Relaxed structures from a DFT study of interstitial P in Nb2O5 (C2/c)

They can include metastable forms and reference structures, such as a clean host or a free molecule. Learned potentials proposed many of the starting structures, and made any amorphous part.

A periodic cell (Nb20O50P, charge +2, net moment 1 μB), relaxed in HSE06:
71
Lattice="6.3972 -7.3394 0.0298 -7.8231 -2.4465 5.3619 -4.9713 -7.3394 -5.4214" pbc="T T T"
P -4.83 -8.525 -4.572
O -5.336 -7.071 -4.091
Nb -0.806 -13.467 -4.042
Nb -3.502 -11.177 -4.001
Nb -3.442 -5.967 -3.973
O -1.742 -15.005 -3.39
O -1.801 -10.124 -3.343
O -4.397 -9.255 -3.249
O 2.114 -11.94 -2.762
O -0.756 -12.498 -2.579
O -7.134 -10.028 -2.613
O -0.738 -7.586 -2.53
O -3.28 -11.844 -2.035
O 3.15 -9.432 -2.021
O -3.257 -6.963 -2.013
Nb -1.471 -10.89 -1.36
Nb -7.927 -8.599 -1.36
O -6.051 -7.871 -1.406
Nb 2.176 -6.128 -1.387
Nb -1.398 -6.005 -1.374
Nb -4.262 -13.438 -1.346
O -6.044 -12.808 -1.347
Nb 2.13 -10.945 -1.278
O 0.329 -10.301 -1.338
O 0.381 -5.437 -1.317
Nb -4.299 -8.301 -1.11
O -2.455 -14.338 -0.668
O -8.833 -11.93 -0.655
O -2.484 -9.395 -0.724
O 3.927 -7.007 -0.727
O -2.392 -4.471 -0.673
O -4.967 -10.068 -0.278
O -4.949 -14.97 -0.185
O 1.456 -7.622 -0.123
O 1.538 -2.87 -0.116
O -4.92 -5.033 -0.027
O -7.815 -14.494 0.123
O -1.49 -11.923 0.112
O -7.778 -9.514 0.135
O -1.472 -7.002 0.137
O -1.134 -1.887 0.231
O -4.015 -7.617 0.613
O -3.981 -12.558 0.655
O -10.168 -10.087 0.658
O 2.451 -5.328 0.716
O -3.829 -2.707 0.666
Nb -5.031 -11.049 1.215
O -6.77 -11.724 1.287
O -0.344 -9.204 1.32
Nb -2.079 -8.48 1.282
O -6.756 -6.766 1.332
Nb -8.521 -6.105 1.252
Nb -8.564 -11.039 1.359
Nb 1.462 -8.57 1.377
O -0.351 -4.319 1.36
Nb -2.189 -3.737 1.368
Nb -5.084 -5.897 1.554
O -3.215 -10.071 1.912
O -9.508 -7.62 2.019
O -3.127 -5.197 2.08
O -5.679 -9.53 2.483
O 0.762 -7.054 2.57
O -5.699 -4.577 2.691
O -2.182 -7.571 2.785
O -8.577 -5.147 2.778
O -4.655 -7.011 3.373
O -4.692 -2.111 3.459
Nb -2.958 -10.848 3.678
O -1.197 -10.233 3.792
Nb -2.887 -6.065 4.109
Nb -5.848 -3.542 4.343

A periodic cell (Nb20O50P, charge +1), relaxed in HSE06:
71
Lattice="6.3972 -7.3394 0.0298 -7.8231 -2.4465 5.3619 -4.9713 -7.3394 -5.4214" pbc="T T T"
P -4.848 -8.509 -4.553
Nb -0.826 -13.449 -4.058
O -5.392 -7.085 -4.054
Nb -3.523 -11.162 -4
Nb -3.454 -6.029 -4.025
O -1.751 -15.004 -3.391
O -1.809 -10.119 -3.34
O -4.408 -9.266 -3.246
O 2.125 -11.994 -2.795
O -0.769 -12.492 -2.585
O -7.118 -10.031 -2.619
O -0.715 -7.607 -2.521
O -3.281 -11.848 -2.035
O 3.137 -9.452 -2.025
O -3.25 -6.985 -2.03
O -6.043 -12.792 -1.359
Nb -1.466 -10.893 -1.357
O 0.324 -10.311 -1.366
Nb -7.93 -8.609 -1.36
O -6.045 -7.865 -1.401
Nb 2.188 -6.128 -1.382
Nb -1.395 -6.019 -1.399
Nb -4.257 -13.428 -1.348
Nb 2.125 -11.002 -1.297
O 0.378 -5.441 -1.324
Nb -4.299 -8.295 -1.09
O -2.447 -14.329 -0.667
O -2.474 -9.4 -0.713
O 3.909 -7 -0.718
O -2.384 -4.488 -0.69
O -8.819 -11.921 -0.642
O -4.957 -10.074 -0.27
O -4.948 -14.951 -0.191
O 1.448 -7.62 -0.115
O 1.529 -2.84 -0.103
O -4.913 -5.026 -0.045
O -7.811 -14.483 0.111
O -1.487 -11.929 0.116
O -7.741 -9.52 0.135
O -1.467 -7.007 0.126
O -1.136 -1.899 0.239
O -4.006 -7.621 0.614
O -3.979 -12.564 0.652
O -10.097 -10.036 0.695
O 2.443 -5.321 0.711
O -3.825 -2.707 0.654
Nb -5.019 -11.055 1.225
Nb -8.528 -6.126 1.247
O -6.749 -11.737 1.287
O -0.341 -9.203 1.331
Nb -2.071 -8.477 1.278
O -6.753 -6.764 1.345
O -0.363 -4.327 1.345
Nb -8.548 -11.062 1.362
Nb 1.476 -8.571 1.385
Nb -2.197 -3.727 1.356
Nb -5.111 -5.841 1.595
O -3.205 -10.074 1.923
O -9.528 -7.644 1.99
O -3.127 -5.192 2.085
O -5.671 -9.533 2.487
O 0.756 -7.046 2.567
O -5.708 -4.518 2.659
O -2.181 -7.566 2.781
O -8.579 -5.16 2.777
O -4.664 -6.991 3.376
O -4.665 -2.07 3.468
Nb -2.964 -10.877 3.675
O -1.226 -10.233 3.821
Nb -2.885 -6.049 4.099
Nb -5.875 -3.499 4.41

A periodic cell (Nb20O50P, net moment 1 μB), relaxed in HSE06:
71
Lattice="6.3972 -7.3394 0.0298 -7.8231 -2.4465 5.3619 -4.9713 -7.3394 -5.4214" pbc="T T T"
Nb -0.707 -13.469 -4.06
Nb -3.585 -11.052 -4.067
O -5.338 -6.783 -4.072
Nb -3.536 -6.128 -4.065
O -1.762 -14.963 -3.377
O -1.752 -10.193 -3.376
O -4.209 -9.551 -2.85
O 2.121 -11.954 -2.821
O -0.755 -12.498 -2.562
O -7.149 -10.009 -2.605
O -0.808 -7.65 -2.572
O -3.276 -11.896 -2.033
O 3.153 -9.459 -1.988
O -3.253 -6.998 -2.021
Nb -7.865 -8.377 -1.489
O -5.982 -7.869 -1.545
Nb -4.305 -13.391 -1.405
O -6.099 -12.745 -1.359
Nb -1.456 -10.979 -1.359
Nb -4.238 -8.517 -1.382
Nb -1.459 -6.071 -1.365
O 0.362 -5.484 -1.391
Nb 2.141 -10.967 -1.345
O 0.331 -10.335 -1.339
Nb 2.178 -6.078 -1.266
O -2.565 -14.258 -0.764
O -8.88 -11.927 -0.692
O -2.456 -9.462 -0.698
O -2.446 -4.549 -0.708
O 3.972 -7.008 -0.637
O -4.975 -14.943 -0.162
O -4.904 -5.135 -0.169
O -4.982 -10.022 -0.107
O 1.448 -7.599 -0.084
O 1.432 -2.711 -0.115
O -7.925 -9.68 0.036
O -7.851 -14.397 0.121
O -1.497 -11.969 0.118
O -1.473 -7.069 0.111
O -1.453 -2.169 0.121
O -3.993 -12.564 0.668
O -10.364 -10.131 0.665
O -3.956 -7.665 0.661
O 2.437 -5.227 0.7
O -3.962 -2.762 0.683
P -7.185 -8.424 0.84
Nb -8.6 -6.14 1.247
Nb -8.61 -11.151 1.348
O -0.388 -9.24 1.335
Nb -2.189 -8.588 1.327
O -0.389 -4.355 1.336
Nb -2.16 -3.63 1.333
O -6.772 -11.669 1.361
Nb -4.963 -11.053 1.355
Nb 1.388 -8.606 1.381
O -6.659 -6.475 1.426
Nb -4.832 -6.054 1.353
O -3.156 -10.125 1.999
O -9.645 -7.678 1.984
O -3.13 -5.193 2.024
O 0.67 -7.059 2.547
O -5.563 -4.525 2.568
O -5.582 -9.583 2.658
O -2.185 -7.595 2.808
O -8.627 -5.183 2.773
O -4.656 -7.001 3.38
O -4.688 -2.047 3.388
Nb -2.857 -10.985 4.007
O -1.079 -10.346 4.036
Nb -2.893 -6.09 4.047
Nb -5.654 -3.593 4.064

A periodic cell (Nb20O50P, charge -1), relaxed in HSE06:
71
Lattice="6.3972 -7.3394 0.0298 -7.8231 -2.4465 5.3619 -4.9713 -7.3394 -5.4214" pbc="T T T"
Nb -0.718 -13.497 -4.079
Nb -3.56 -11.036 -4.078
O -5.347 -6.785 -4.085
Nb -3.541 -6.123 -4.054
O -1.761 -14.974 -3.373
O -1.74 -10.165 -3.399
O -4.195 -9.558 -2.864
O 2.063 -11.96 -2.812
O -0.764 -12.503 -2.585
O -7.148 -10.027 -2.575
O -0.803 -7.632 -2.56
O -3.278 -11.904 -2.042
O 3.126 -9.473 -1.989
O -3.254 -7.007 -2.009
O -5.956 -7.856 -1.613
Nb -7.821 -8.391 -1.456
Nb -4.301 -13.396 -1.402
O -6.101 -12.752 -1.367
Nb -1.458 -10.991 -1.377
Nb -4.232 -8.522 -1.388
Nb -1.449 -6.06 -1.362
O 0.372 -5.495 -1.362
Nb 2.133 -10.979 -1.338
O 0.328 -10.341 -1.322
Nb 2.2 -6.113 -1.27
O -2.564 -14.263 -0.777
O -8.863 -11.909 -0.693
O -2.443 -9.468 -0.706
O -2.45 -4.544 -0.689
O 3.966 -7.024 -0.649
O -4.975 -14.951 -0.163
O -4.899 -5.162 -0.172
O -4.972 -10.037 -0.131
O 1.45 -7.612 -0.076
O 1.441 -2.721 -0.14
O -7.855 -14.404 0.108
O -1.52 -11.98 0.097
O -7.99 -9.591 0.095
O -1.465 -7.07 0.11
O -1.461 -2.164 0.145
O -3.932 -7.682 0.645
O -4.029 -12.584 0.657
O -10.409 -10.141 0.675
O 2.438 -5.228 0.694
O -3.966 -2.773 0.701
P -7.153 -8.242 0.895
Nb -8.599 -6.196 1.222
O -6.774 -11.662 1.344
Nb -8.591 -11.088 1.332
Nb -4.962 -11.061 1.336
O -0.384 -9.241 1.338
Nb -2.191 -8.587 1.318
O -0.378 -4.341 1.337
Nb -2.153 -3.629 1.339
Nb 1.396 -8.609 1.397
Nb -4.834 -6.073 1.359
O -6.663 -6.375 1.469
O -3.157 -10.135 1.987
O -9.726 -7.672 2.041
O -3.121 -5.205 2.014
O 0.663 -7.058 2.546
O -5.516 -4.5 2.568
O -5.588 -9.61 2.659
O -2.186 -7.602 2.804
O -8.646 -5.208 2.818
O -4.654 -7.01 3.372
O -4.686 -2.031 3.396
Nb -2.827 -11.062 3.967
O -1.072 -10.346 4.022
Nb -2.901 -6.087 4.044
Nb -5.643 -3.572 4.062

A periodic cell (Nb20O50P, charge +5), relaxed in DD-RSH-CAM:
71
Lattice="6.3972 -7.3394 0.0298 -7.8231 -2.4465 5.3619 -4.9713 -7.3394 -5.4214" pbc="T T T"
O 1.063 -14.061 -4.089
Nb -3.521 -6.141 -4.052
Nb -0.746 -13.555 -4.048
Nb -3.565 -11.095 -3.987
O -1.704 -15.037 -3.452
O -1.69 -10.207 -3.323
O 2.187 -11.974 -2.821
O -4.233 -9.513 -2.735
O -7.048 -10.022 -2.633
O -0.793 -7.632 -2.551
O -0.573 -12.834 -2.222
O -3.205 -11.888 -2.038
O 3.133 -9.484 -2.028
O -3.261 -7.017 -2.022
Nb -7.963 -8.793 -1.48
Nb -4.282 -13.383 -1.364
O -6.038 -12.799 -1.356
Nb 2.161 -10.961 -1.372
Nb -1.49 -10.773 -1.449
O 0.314 -10.362 -1.364
Nb -4.291 -8.473 -1.321
O -6.145 -7.604 -1.279
Nb -1.478 -6.122 -1.331
Nb 2.082 -6.111 -1.27
O 0.323 -5.479 -1.345
O -8.375 -6.928 -0.817
O -8.868 -11.928 -0.715
P -6.809 -6.131 -0.703
O -2.467 -9.429 -0.629
O 3.958 -6.987 -0.587
O -2.584 -4.609 -0.647
O -5.323 -5.452 -0.343
O -4.682 -14.896 -0.11
O -1.279 -12.157 -0.097
O -4.974 -9.947 -0.093
O 1.429 -7.604 -0.101
O 1.465 -2.72 -0.031
O -7.876 -9.558 0.103
O -1.496 -7.075 0.149
O -1.53 -2.209 0.07
O -7.894 -14.391 0.162
O -3.851 -12.505 0.651
O -10.35 -10.124 0.677
O -3.961 -7.628 0.702
O -4.036 -2.819 0.664
O 2.457 -5.23 0.767
O -6.801 -6.662 0.934
Nb -2.135 -3.625 1.217
O -6.755 -11.619 1.316
Nb -8.562 -11.008 1.314
O -0.388 -4.331 1.335
Nb -4.998 -10.966 1.366
O -0.401 -9.192 1.385
Nb 1.387 -8.612 1.354
Nb -2.174 -8.55 1.401
Nb -8.713 -6.11 1.393
Nb -4.813 -6.127 1.5
O -3.239 -5.186 1.935
O -9.55 -7.663 2.043
O -3.172 -10.098 2.068
O -5.653 -9.536 2.617
O 0.815 -7.096 2.646
O -5.723 -4.648 2.587
O -8.538 -5.139 2.82
O -2.23 -7.557 2.865
O -4.756 -6.996 3.299
O -4.682 -2.142 3.393
Nb -2.886 -10.9 4.007
O -1.104 -10.357 4.109
Nb -2.868 -6.096 4.115
Nb -5.745 -3.747 4.111

A periodic cell (Nb20O50P, charge +4, net moment 1 μB), relaxed in DD-RSH-CAM:
71
Lattice="6.3972 -7.3394 0.0298 -7.8231 -2.4465 5.3619 -4.9713 -7.3394 -5.4214" pbc="T T T"
P -4.569 -8.551 -4.682
O -2.992 -7.742 -4.582
Nb -0.697 -13.531 -4.078
O -5.236 -7.058 -4.121
Nb -3.501 -11.237 -3.93
Nb -3.425 -5.872 -3.928
O -1.734 -14.98 -3.38
O -1.774 -10.119 -3.355
O -4.395 -9.174 -3.146
O 2.038 -11.994 -2.783
O -0.759 -12.491 -2.662
O -7.186 -10.022 -2.575
O -0.827 -7.551 -2.61
O -3.301 -11.802 -2.066
O 3.136 -9.488 -2.012
O -3.284 -6.951 -1.951
O -6.067 -12.838 -1.359
Nb -1.415 -10.899 -1.417
Nb -7.87 -8.512 -1.373
Nb 2.161 -6.097 -1.392
Nb -4.266 -13.445 -1.336
Nb 2.168 -10.926 -1.278
O 0.365 -10.319 -1.325
Nb -4.247 -8.428 -1.317
O -6.062 -7.925 -1.315
Nb -1.407 -6.04 -1.321
O 0.374 -5.452 -1.339
O -2.475 -9.419 -0.755
O -2.461 -14.32 -0.718
O -8.952 -11.934 -0.679
O 3.922 -7 -0.679
O -2.384 -4.476 -0.686
O -4.937 -10.057 -0.23
O -4.933 -14.906 -0.139
O 1.456 -7.579 -0.124
O -4.883 -5.078 -0.076
O -1.488 -11.931 0.049
O -7.841 -14.494 0.061
O -8.132 -9.538 0.077
O -1.468 -7.053 0.126
O 1.277 -2.513 0.144
O -1.072 -1.891 0.405
O -3.953 -12.527 0.641
O -3.988 -7.652 0.591
O -3.832 -2.689 0.623
O 2.445 -5.232 0.67
Nb -8.494 -6.012 1.246
O -6.779 -11.617 1.326
Nb -8.522 -11.057 1.341
Nb -4.932 -10.992 1.268
Nb -2.13 -8.575 1.291
Nb 1.444 -8.531 1.348
O -6.745 -6.711 1.279
Nb -4.945 -6.134 1.34
O -0.358 -9.189 1.369
O -0.338 -4.304 1.399
Nb -2.171 -3.662 1.376
O -3.196 -10.08 1.936
O -9.556 -7.611 1.969
O -3.15 -5.157 2.043
O -5.654 -9.519 2.509
O 0.77 -7.034 2.578
O -5.705 -4.608 2.558
O -8.531 -5.071 2.746
O -2.213 -7.586 2.775
O -4.675 -6.995 3.331
O -4.693 -2.099 3.319
Nb -2.945 -10.927 3.927
Nb -2.857 -6.155 4.007
Nb -5.51 -3.649 3.991
O -7.415 -3.103 4.476

A periodic cell (Nb20O50P, charge +3), relaxed in DD-RSH-CAM:
71
Lattice="6.3972 -7.3394 0.0298 -7.8231 -2.4465 5.3619 -4.9713 -7.3394 -5.4214" pbc="T T T"
O -2.931 -7.751 -4.545
P -4.279 -8.699 -4.399
Nb -0.698 -13.479 -4.039
O 1.081 -13.891 -3.869
Nb -3.516 -5.817 -3.873
Nb -3.453 -11.329 -3.834
O -1.705 -15.014 -3.359
O -1.701 -10.162 -3.346
O -4.109 -9.37 -2.928
O 2.159 -11.799 -2.774
O -0.839 -12.453 -2.588
O -7.148 -10.034 -2.638
O -0.807 -7.603 -2.621
O -3.297 -11.85 -1.999
O 3.162 -9.423 -2.008
O -3.285 -6.961 -1.967
O -6.064 -12.84 -1.365
Nb -1.363 -10.928 -1.358
Nb -7.832 -8.539 -1.382
Nb 2.199 -6.124 -1.386
Nb -4.296 -13.483 -1.296
O 0.4 -10.302 -1.27
O -6.005 -7.987 -1.328
Nb -1.391 -6.09 -1.34
O 0.395 -5.507 -1.345
Nb 2.21 -10.864 -1.199
Nb -4.184 -8.427 -1.178
O -2.43 -14.37 -0.707
O -8.948 -11.917 -0.707
O -2.429 -9.442 -0.678
O 3.986 -7.013 -0.658
O -2.44 -4.59 -0.684
O -4.9 -10.08 -0.174
O -4.928 -14.945 -0.143
O 1.507 -7.615 -0.129
O -4.917 -5.148 -0.14
O -1.539 -2.278 0.008
O -7.915 -14.405 0.073
O -1.46 -11.967 0.086
O -8.054 -9.577 0.062
O -1.446 -7.095 0.119
O 1.374 -2.575 0.191
O -3.947 -12.574 0.644
O -3.94 -7.68 0.646
O 2.423 -5.271 0.663
O -3.946 -2.775 0.687
O -6.741 -11.657 1.333
Nb -8.492 -11.102 1.323
Nb -4.903 -11.038 1.308
Nb -2.081 -8.608 1.344
O -6.727 -6.77 1.29
Nb -8.489 -6.106 1.251
Nb -4.945 -6.123 1.322
Nb -2.142 -3.714 1.337
O -0.312 -9.191 1.394
Nb 1.485 -8.522 1.374
O -0.304 -4.313 1.402
O -3.142 -10.117 1.983
O -9.54 -7.651 1.992
O -3.168 -5.205 2.006
O -5.627 -9.532 2.505
O -5.669 -4.638 2.504
O 0.782 -7.034 2.589
O -8.569 -5.144 2.718
O -2.189 -7.592 2.801
O -4.671 -7.014 3.339
O -4.671 -2.117 3.333
Nb -5.576 -3.638 3.928
Nb -2.871 -10.986 3.979
Nb -2.895 -6.129 4.004
O -7.431 -3.126 4.009

A periodic cell (Nb20O50P, charge +2, net moment 1 μB), relaxed in DD-RSH-CAM:
71
Lattice="6.3972 -7.3394 0.0298 -7.8231 -2.4465 5.3619 -4.9713 -7.3394 -5.4214" pbc="T T T"
P -4.845 -8.505 -4.568
Nb -0.82 -13.459 -4.051
O -5.345 -7.068 -4.098
Nb -3.505 -11.161 -4.002
Nb -3.439 -5.969 -3.955
O -1.746 -14.994 -3.388
O -1.808 -10.114 -3.337
O -4.403 -9.241 -3.267
O 2.126 -11.948 -2.73
O -0.767 -12.491 -2.604
O -7.146 -10.019 -2.629
O -0.753 -7.579 -2.553
O -3.285 -11.852 -2.049
O 3.154 -9.44 -2.015
O -3.255 -6.974 -2.019
Nb -1.48 -10.898 -1.369
Nb -7.93 -8.61 -1.362
O -6.046 -7.904 -1.401
Nb 2.181 -6.133 -1.386
Nb -1.4 -6.007 -1.379
Nb -4.257 -13.449 -1.337
O -6.041 -12.85 -1.344
Nb 2.132 -10.945 -1.268
O 0.325 -10.337 -1.335
O 0.379 -5.472 -1.314
Nb -4.299 -8.306 -1.104
O -2.454 -14.351 -0.661
O -2.483 -9.407 -0.719
O 3.917 -7.014 -0.735
O -2.387 -4.48 -0.66
O -8.811 -11.957 -0.644
O -4.953 -10.06 -0.252
O -4.927 -14.965 -0.157
O 1.472 -7.615 -0.105
O 1.554 -2.854 -0.107
O -4.902 -5.017 0.003
O -7.822 -14.517 0.102
O -1.512 -11.936 0.086
O -7.785 -9.521 0.122
O -1.486 -7.014 0.116
O -1.127 -1.863 0.223
O -3.985 -12.549 0.646
O -10.164 -10.102 0.64
O -4.02 -7.612 0.594
O 2.449 -5.311 0.713
O -3.825 -2.699 0.665
Nb -5.026 -11.043 1.225
Nb -8.535 -6.102 1.244
O -6.764 -11.689 1.29
O -0.336 -9.17 1.322
Nb -2.073 -8.479 1.268
O -6.764 -6.724 1.334
Nb -8.568 -11.034 1.35
Nb 1.474 -8.559 1.383
O -0.353 -4.282 1.356
Nb -2.198 -3.738 1.372
Nb -5.086 -5.888 1.566
O -3.211 -10.064 1.929
O -9.506 -7.61 2.031
O -3.122 -5.188 2.094
O -5.67 -9.538 2.501
O 0.775 -7.066 2.591
O -8.595 -5.129 2.749
O -5.685 -4.586 2.707
O -2.196 -7.569 2.757
O -4.659 -7.019 3.364
O -4.683 -2.117 3.461
Nb -2.956 -10.848 3.677
O -1.195 -10.257 3.785
Nb -2.885 -6.082 4.105
Nb -5.851 -3.544 4.346

A periodic cell (Nb20O50P, charge +1), relaxed in DD-RSH-CAM:
71
Lattice="6.3972 -7.3394 0.0298 -7.8231 -2.4465 5.3619 -4.9713 -7.3394 -5.4214" pbc="T T T"
P -4.858 -8.488 -4.551
Nb -0.839 -13.445 -4.069
O -5.402 -7.079 -4.061
Nb -3.524 -11.148 -4.002
Nb -3.446 -6.033 -4.016
O -1.754 -14.994 -3.389
O -1.818 -10.111 -3.333
O -4.412 -9.249 -3.261
O 2.143 -12.008 -2.764
O -0.783 -12.486 -2.611
O -7.132 -10.022 -2.635
O -0.731 -7.603 -2.541
O -3.287 -11.856 -2.045
O 3.144 -9.461 -2.02
O -3.249 -6.997 -2.034
O -6.044 -12.832 -1.357
Nb -1.472 -10.902 -1.368
O 0.32 -10.353 -1.367
Nb -7.93 -8.615 -1.362
O -6.04 -7.898 -1.397
Nb 2.191 -6.133 -1.377
Nb -1.396 -6.027 -1.405
Nb -4.254 -13.436 -1.342
Nb 2.131 -11.009 -1.289
O 0.377 -5.477 -1.323
Nb -4.296 -8.3 -1.087
O -2.448 -14.34 -0.661
O -2.475 -9.411 -0.709
O 3.903 -7.006 -0.721
O -2.381 -4.5 -0.68
O -8.805 -11.944 -0.629
O -4.929 -14.94 -0.165
O -4.943 -10.066 -0.241
O 1.464 -7.613 -0.096
O 1.54 -2.824 -0.087
O -4.897 -5.013 -0.016
O -7.823 -14.502 0.091
O -1.509 -11.94 0.089
O -7.748 -9.529 0.118
O -1.479 -7.02 0.104
O -1.128 -1.875 0.233
O -3.983 -12.555 0.644
O -4.004 -7.619 0.596
O -10.089 -10.042 0.681
O 2.441 -5.307 0.705
O -3.818 -2.699 0.655
Nb -5.016 -11.05 1.235
Nb -8.54 -6.122 1.238
O -6.746 -11.7 1.29
O -0.335 -9.168 1.334
Nb -2.068 -8.476 1.268
O -6.76 -6.722 1.345
O -0.365 -4.29 1.344
Nb -8.553 -11.058 1.352
Nb 1.484 -8.562 1.392
Nb -2.205 -3.728 1.359
Nb -5.114 -5.833 1.607
O -3.201 -10.068 1.939
O -9.524 -7.638 1.996
O -3.126 -5.18 2.097
O -5.658 -9.54 2.508
O 0.77 -7.055 2.588
O -8.598 -5.146 2.749
O -5.695 -4.524 2.677
O -2.197 -7.561 2.754
O -4.668 -6.998 3.366
O -4.657 -2.071 3.466
Nb -2.962 -10.879 3.676
O -1.225 -10.259 3.816
Nb -2.885 -6.062 4.095
Nb -5.878 -3.498 4.413

A periodic cell (Nb20O50P, net moment 1 μB), relaxed in DD-RSH-CAM:
71
Lattice="6.3972 -7.3394 0.0298 -7.8231 -2.4465 5.3619 -4.9713 -7.3394 -5.4214" pbc="T T T"
Nb -0.708 -13.457 -4.07
Nb -3.582 -11.048 -4.055
O -5.337 -6.74 -4.072
Nb -3.525 -6.121 -4.056
O -1.756 -14.948 -3.375
O -1.745 -10.186 -3.367
O 2.135 -11.962 -2.798
O -4.186 -9.563 -2.829
O -0.767 -12.488 -2.584
O -7.165 -10.015 -2.623
O -0.82 -7.644 -2.594
O -3.277 -11.909 -2.04
O 3.152 -9.468 -1.993
O -3.253 -7.009 -2.025
O -5.974 -7.915 -1.561
Nb -7.87 -8.387 -1.515
Nb -4.29 -13.404 -1.396
O -6.095 -12.793 -1.362
Nb -1.458 -10.987 -1.365
Nb -4.233 -8.524 -1.377
Nb -1.465 -6.08 -1.374
O 0.359 -5.517 -1.386
Nb 2.148 -10.974 -1.337
O 0.331 -10.373 -1.335
Nb 2.176 -6.082 -1.264
O -2.568 -14.276 -0.757
O -8.868 -11.924 -0.685
O -2.45 -9.474 -0.692
O -2.445 -4.561 -0.704
O 3.974 -7.014 -0.632
O -4.962 -14.935 -0.138
O -4.967 -10.014 -0.086
O 1.463 -7.588 -0.066
O -4.884 -5.121 -0.143
O 1.456 -2.7 -0.086
O -7.93 -9.66 0.047
O -7.869 -14.401 0.097
O -1.515 -11.979 0.097
O -1.489 -7.076 0.09
O -1.474 -2.177 0.1
O -3.993 -12.552 0.669
O -10.362 -10.121 0.659
O -3.958 -7.653 0.655
O 2.434 -5.217 0.692
O -3.965 -2.749 0.68
P -7.191 -8.435 0.819
Nb -8.598 -6.127 1.249
Nb -8.615 -11.15 1.345
O -0.389 -9.2 1.336
Nb -2.197 -8.579 1.319
O -0.39 -4.315 1.335
Nb -2.17 -3.628 1.325
O -6.774 -11.631 1.361
Nb -4.96 -11.043 1.365
Nb 1.39 -8.599 1.385
O -6.663 -6.451 1.402
Nb -4.843 -6.052 1.362
O -3.156 -10.113 2.005
O -9.646 -7.668 1.991
O -3.136 -5.185 2.026
O 0.689 -7.068 2.567
O -5.556 -4.545 2.598
O -5.577 -9.583 2.67
O -2.204 -7.584 2.784
O -8.634 -5.175 2.76
O -4.659 -7.009 3.377
O -4.694 -2.063 3.378
Nb -2.866 -10.986 4.005
O -1.081 -10.384 4.042
Nb -2.897 -6.089 4.038
Nb -5.651 -3.6 4.073

A periodic cell (Nb20O50P, charge -1), relaxed in DD-RSH-CAM:
71
Lattice="6.3972 -7.3394 0.0298 -7.8231 -2.4465 5.3619 -4.9713 -7.3394 -5.4214" pbc="T T T"
Nb -0.719 -13.488 -4.086
Nb -3.557 -11.032 -4.07
O 1.048 -14.085 -4.049
Nb -3.534 -6.115 -4.047
O -1.757 -14.964 -3.363
O -1.737 -10.158 -3.392
O 2.077 -11.968 -2.787
O -4.172 -9.566 -2.841
O -0.777 -12.491 -2.607
O -7.164 -10.023 -2.591
O -0.819 -7.626 -2.579
O -3.28 -11.913 -2.048
O 3.127 -9.485 -1.998
O -3.258 -7.017 -2.014
O -5.949 -7.899 -1.609
Nb -7.821 -8.389 -1.466
Nb -4.296 -13.402 -1.397
O -6.103 -12.795 -1.371
Nb -1.459 -10.996 -1.384
Nb -4.224 -8.529 -1.38
Nb -1.452 -6.066 -1.372
O 0.371 -5.529 -1.365
Nb 2.14 -10.984 -1.33
O 0.328 -10.378 -1.318
Nb 2.204 -6.119 -1.26
O -2.575 -14.273 -0.775
O -8.856 -11.909 -0.69
O -2.437 -9.481 -0.699
O -2.446 -4.554 -0.683
O 3.964 -7.032 -0.641
O -4.965 -14.94 -0.141
O -4.955 -10.029 -0.111
O 1.465 -7.602 -0.054
O -4.877 -5.148 -0.144
O 1.46 -2.712 -0.115
O -7.873 -14.409 0.084
O -1.53 -11.997 0.073
O -7.998 -9.579 0.101
O -1.48 -7.078 0.088
O -1.482 -2.174 0.117
O -3.928 -7.672 0.641
O -4.032 -12.57 0.652
O -10.408 -10.129 0.665
O 2.437 -5.219 0.691
O -3.967 -2.76 0.699
P -7.178 -8.227 0.871
Nb -8.601 -6.187 1.208
O -6.777 -11.619 1.343
Nb -8.6 -11.087 1.328
Nb -4.957 -11.05 1.342
O -0.382 -9.205 1.342
Nb -2.194 -8.581 1.311
O -0.38 -4.298 1.338
Nb -2.157 -3.622 1.336
Nb 1.398 -8.604 1.404
O -6.66 -6.372 1.434
Nb -4.826 -6.068 1.367
O -3.156 -10.125 1.995
O -9.731 -7.667 2.046
O -3.121 -5.193 2.021
O 0.68 -7.068 2.566
O -5.518 -4.527 2.595
O -5.579 -9.611 2.675
O -2.202 -7.593 2.781
O -8.65 -5.204 2.796
O -4.657 -7.019 3.367
O -4.687 -2.049 3.393
Nb -2.832 -11.069 3.96
O -1.073 -10.388 4.027
Nb -2.903 -6.089 4.037
Nb -5.642 -3.584 4.07
